Relaxed structures: Zn3V2O8

In Zn3V2O8, one V atom in 4 was replaced by Ti, Nb or Sn. All runs used one cell of 26 atoms, in which the atoms and the lattice relaxed.

Zn3V2O8 (Cmce), relaxed in r2SCAN:
{"group": "Cmce", "cell": {"a": 6.052, "b": 11.54, "c": 8.245}, "sites": [["O", "8f", 0, 0.0006, 0.2453], ["O", "8f", 0, 0.2499, 0.2724], ["O", "16g", 0.2284, 0.1183, 0.4989], ["V", "8f", 0, 0.1223, 0.3799], ["Zn", "4a", 0, 0, 0], ["Zn", "8e", 0.25, 0.1361, 0.75]]}

Ti substituting for V in Zn3V2O8 (Cmce), 1 in 4, spin-polarized, relaxed in r2SCAN:
26
Lattice="-6.0428 0 0 3.0214 5.8114 -0.0167 0 0.0241 -8.2632" pbc="T T T"
O -1.385 4.443 -8.266
O 1.385 4.443 -8.266
Zn -3.021 5.809 -8.272
O -4.416 1.394 -8.238
O -1.627 1.394 -8.238
V 0 4.388 -7.286
O 0 2.919 -6.387
O -3.021 5.804 -6.26
Zn -4.529 1.602 -6.188
Zn -1.513 1.602 -6.188
O 0 5.791 -6.211
O -3.021 2.951 -6.051
V -3.021 4.411 -5.149
O -4.594 1.38 -4.205
O -1.449 1.38 -4.205
O -1.639 4.474 -4.158
O 1.639 4.474 -4.158
Zn -3.021 0.08 -4.128
Ti 0 1.425 -3.15
O 0 3.018 -2.25
O -3.021 0.059 -2.071
Zn -1.52 4.242 -2.081
Zn 1.52 4.242 -2.081
O -3.021 5.698 -2.001
O -3.021 2.879 -1.868
V -3.021 1.429 -0.954

Ti substituting for V in Zn3V2O8 (Cmce), 1 in 4, spin-polarized, relaxed in PBEsol:
26
Lattice="-6.0295 0 0 3.0147 5.799 -0.0177 0 0.0254 -8.263" pbc="T T T"
O -1.386 4.437 -8.267
O 1.386 4.437 -8.267
Zn -3.015 5.797 -8.276
O -4.408 1.391 -8.233
O -1.621 1.391 -8.233
V 0 4.383 -7.287
O 0 2.911 -6.389
O -3.015 5.799 -6.267
Zn -4.52 1.598 -6.186
Zn -1.509 1.598 -6.186
O 0 5.784 -6.208
O -3.015 2.94 -6.048
V -3.015 4.408 -5.152
O -4.584 1.377 -4.207
O -1.446 1.377 -4.207
O -1.634 4.471 -4.161
O 1.634 4.471 -4.161
Zn -3.015 0.081 -4.126
Ti 0 1.417 -3.152
O 0 3.011 -2.257
O -3.015 0.055 -2.071
Zn -1.515 4.233 -2.083
Zn 1.515 4.233 -2.083
O -3.015 5.685 -2.001
O -3.015 2.875 -1.866
V -3.015 1.422 -0.952

Nb substituting for V in Zn3V2O8 (Cmce), 1 in 4, relaxed in r2SCAN:
26
Lattice="-6.082 0 0 3.041 5.8345 0.0069 0 -0.0098 -8.3072" pbc="T T T"
O -1.385 4.435 -8.278
O 1.385 4.435 -8.278
Zn -3.041 5.759 -8.239
V 0 4.383 -7.297
O 0 2.902 -6.411
Zn -4.543 1.598 -6.269
Zn -1.539 1.598 -6.269
O -3.041 5.809 -6.24
O 0 5.789 -6.216
O -3.041 2.947 -6.073
V -3.041 4.397 -5.152
O -4.597 1.391 -4.233
O -1.485 1.391 -4.233
Zn 0 5.825 -4.173
O -1.671 4.481 -4.146
O 1.671 4.481 -4.146
Nb 0 1.412 -3.169
O 0 3.011 -2.238
O -3.041 0.051 -2.11
Zn -1.534 4.257 -2.037
Zn 1.534 4.257 -2.037
O -3.041 2.889 -1.864
O -3.041 5.746 -1.949
V -3.041 1.419 -0.975
O -4.438 1.362 -0.005
O -1.644 1.362 -0.005

Nb substituting for V in Zn3V2O8 (Cmce), 1 in 4, relaxed in PBEsol:
26
Lattice="-6.0706 0 0 3.0353 5.8231 0.0049 0 -0.007 -8.3" pbc="T T T"
O -1.386 4.43 -8.275
O 1.386 4.43 -8.275
Zn -3.035 5.752 -8.233
V 0 4.38 -7.294
O 0 2.897 -6.408
Zn -4.534 1.597 -6.265
Zn -1.537 1.597 -6.265
O -3.035 5.805 -6.237
O 0 5.785 -6.21
O -3.035 2.942 -6.068
V -3.035 4.394 -5.148
O -4.585 1.392 -4.231
O -1.485 1.392 -4.231
Zn 0 5.814 -4.17
O -1.665 4.478 -4.141
O 1.665 4.478 -4.141
Nb 0 1.403 -3.169
O 0 3.002 -2.238
O -3.035 0.046 -2.111
Zn -1.53 4.247 -2.038
Zn 1.53 4.247 -2.038
O -3.035 2.886 -1.862
O -3.035 5.733 -1.947
V -3.035 1.413 -0.974
O -4.433 1.357 -0.004
O -1.638 1.357 -0.004

Nb substituting for V in Zn3V2O8 (Cmce), 1 in 4, relaxed in HSE06:
26
Lattice="-6.1329 0 0 3.0664 5.846 0.0051 0 -0.0073 -8.3138" pbc="T T T"
O -1.37 4.452 -8.278
O 1.37 4.452 -8.278
Zn -3.066 5.758 -8.245
V 0 4.401 -7.305
O 0 2.919 -6.441
Zn -4.583 1.619 -6.274
Zn -1.55 1.619 -6.274
O -3.066 5.811 -6.25
O 0 5.788 -6.22
O -3.066 2.96 -6.053
V -3.066 4.414 -5.157
Zn -3.066 0.012 -4.181
O -4.661 1.386 -4.23
O -1.472 1.386 -4.23
O -1.713 4.497 -4.161
O 1.713 4.497 -4.161
Nb 0 1.404 -3.17
O 0 3.008 -2.267
O -3.066 0.063 -2.113
Zn -1.546 4.253 -2.041
Zn 1.546 4.253 -2.041
O -3.066 5.763 -1.948
O -3.066 2.889 -1.842
V -3.066 1.418 -0.976
O -4.447 1.36 -0.014
O -1.686 1.36 -0.014

Sn substituting for V in Zn3V2O8 (Cmce), 1 in 4, spin-polarized, relaxed in r2SCAN:
26
Lattice="-6.0642 0 0 3.0321 5.8361 0.0039 0 -0.0055 -8.3412" pbc="T T T"
O -4.433 1.361 -8.31
O -1.632 1.361 -8.31
O -1.395 4.437 -8.304
O 1.395 4.437 -8.304
Zn -3.032 5.771 -8.288
V 0 4.37 -7.337
O 0 2.896 -6.424
Zn -4.528 1.604 -6.284
Zn -1.537 1.604 -6.284
O -3.032 5.816 -6.265
O 0 5.767 -6.281
O -3.032 2.985 -6.132
V -3.032 4.414 -5.184
O -4.467 1.385 -4.325
O -1.597 1.385 -4.325
Zn -3.032 0.009 -4.192
O -1.647 4.502 -4.181
O 1.647 4.502 -4.181
Sn 0 1.408 -3.2
O 0 3.068 -2.191
O -3.032 0.072 -2.085
Zn -1.53 4.251 -2.045
Zn 1.53 4.251 -2.045
O -3.032 5.669 -1.952
O -3.032 2.874 -1.856
V -3.032 1.421 -0.948

Sn substituting for V in Zn3V2O8 (Cmce), 1 in 4, spin-polarized, relaxed in PBEsol:
26
Lattice="-6.064 0 0 3.032 5.8297 -0.0035 0 0.005 -8.3203" pbc="T T T"
O -4.433 1.364 -8.285
O -1.631 1.364 -8.285
O -1.399 4.444 -8.294
O 1.399 4.444 -8.294
Zn -3.032 5.775 -8.271
V 0 4.377 -7.329
O 0 2.9 -6.42
Zn -4.528 1.613 -6.267
Zn -1.536 1.613 -6.267
O -3.032 5.824 -6.255
O 0 5.769 -6.269
O -3.032 2.991 -6.129
V -3.032 4.419 -5.177
O -4.453 1.409 -4.314
O -1.611 1.409 -4.314
Zn -3.032 0.02 -4.177
O -1.648 4.507 -4.172
O 1.648 4.507 -4.172
Sn 0 1.4 -3.205
O 0 3.062 -2.176
O -3.032 0.065 -2.082
Zn -1.531 4.242 -2.054
Zn 1.531 4.242 -2.054
O -3.032 5.651 -1.95
O -3.032 2.869 -1.852
V -3.032 1.413 -0.945

Sn substituting for V in Zn3V2O8 (Cmce), 1 in 4, spin-polarized, relaxed in HSE06:
26
Lattice="-6.0996 0 0 3.0498 5.8172 0.0001 0 0 -8.4605" pbc="T T T"
O -4.437 1.355 -8.458
O -1.662 1.355 -8.458
O -1.374 4.425 -8.398
O 1.374 4.425 -8.398
Zn -3.05 5.783 -8.425
V 0 4.372 -7.436
O 0 2.899 -6.532
Zn -4.547 1.612 -6.398
Zn -1.553 1.612 -6.398
O -3.05 5.794 -6.388
O 0 5.767 -6.377
O -3.05 2.997 -6.152
V -3.05 4.451 -5.281
O -4.509 1.354 -4.369
O -1.59 1.354 -4.369
O -1.68 4.562 -4.275
O 1.68 4.562 -4.275
Zn 0 5.779 -4.263
Sn 0 1.358 -3.21
O 0 3.056 -2.314
O -3.05 0.072 -2.107
Zn -1.532 4.215 -2.027
Zn 1.532 4.215 -2.027
O -3.05 5.639 -1.969
O -3.05 2.846 -1.863
V -3.05 1.4 -0.968
